Crystal record: HfZrMoGa (P4mm)

HfZrMoGa was built from HfZrMoZn (P4mm) by replacing Zn by Ga.

How was it computed?
Our DFT code relaxed the cell in r2SCAN, with our DFT code's soft PAW datasets, plane waves to 500 eV, Gaussian smearing of 0.1 eV. A copy was also relaxed with the hybrid HSE06 (our DFT code).

Computing times, on virtual CPUs of a shared AMD EPYC server
Method | k-points | One run
r2SCAN (our DFT code) | 12×12×7 | 53 s on 1 CPU
SCAN (VASP) | 12×12×7 | not given
HSE06 (our DFT code) | 10×10×6 | 38 s on 6 CPUs
HISS (our DFT code) | 10×10×6 | 41 s on 6 CPUs
PBEsol+DMFT (w2dynamics) | 16×16×8 | not given
One run is the wall time to compute the 4-atom cell from scratch, at fixed geometry with those k-points, plus any analysis of its bands, orbitals and charges, which differs between methods. DMFT's k-points and times are for primitive cells, which can have fewer atoms, and one run covers its bands and all the iterations of its loop.

The plasma energy is the unscreened one, from the bands' slopes on the Fermi surface, which was sampled on a fine grid of its own, and not on the k-mesh. It is not the plasmon's energy, which is shifted by transitions between bands. Among metals that have been measured, Drude fits to optical data mostly come within 10% of such values for simple and noble metals. They are up to about 40% lower for transition metals and their compounds, and lower still for strongly correlated ones. The mean over directions is a root mean square. Spin-orbit coupling can matter with Hf: in tests on metals with 5d elements, it lowered the plasma energy by 5% typically and 17% at most. The resistivity is only the part that phonons cause in a perfect, ordered crystal, by the Boltzmann equation with harmonic phonons and no thermal expansion. In tests, half of 74 compounds measured 1.1 to 2 times r2SCAN's value, or 1.2 to 2.1 times PBEsol's, in part from their defects. A quarter measured more, carbides often several times as much, and a few about a third less than was computed. Spin-orbit coupling is left out, and can matter with Hf: in tests with Ta, W, Re, Ir and Pt, leaving it out put the resistivity 4 to 36% low. The mean over directions is the inverse of the mean conductivity, and is near a polycrystal's value. HSE06 tends to make a metal's bands too wide and its moments too large, so a GGA is often nearer to measurement.

Where are the atoms?
The crystal is tetragonal, P4mm (No. 99), with a = 3.422 Å, c = 6.329 Å. Its sites are Ga 1b (1/2, 1/2, 0.744); Zr 1a (0, 0, 0.481); Mo 1b (1/2, 1/2, 0.236); Hf 1a (0, 0, 0.997).

What does the calculation predict?
Formation energy (eV/atom): r2SCAN gives −0.374, HSE06 gives −0.374
Volume per atom (Å³): r2SCAN gives 18.53, HSE06 gives 18.63
Resistivity from phonons at 300 K (mean over directions), in μΩ cm: r2SCAN gives 26.4
Drude plasma energy (mean over directions), in eV: r2SCAN gives 4.20

It has no band gap in r2SCAN. It has none in HSE06 or HISS either. Dynamical mean-field theory (PBEsol+DMFT in w2dynamics; U = 3.2 eV and J = 0.53 eV on Mo d) describes the paramagnet at 600 K. Such results depend on U and J. The paramagnet is a Fermi liquid. It has a mass enhancement of 1.0 and no large unscreened d moment.

What is known of its stability?
At 0 K, r2SCAN finds no imaginary vibration in a supercell of 128 atoms, though the machine-learned potential SevenNet-0 finds it unstable, with imaginary vibration in a supercell of 16 atoms (down to 41i cm⁻¹).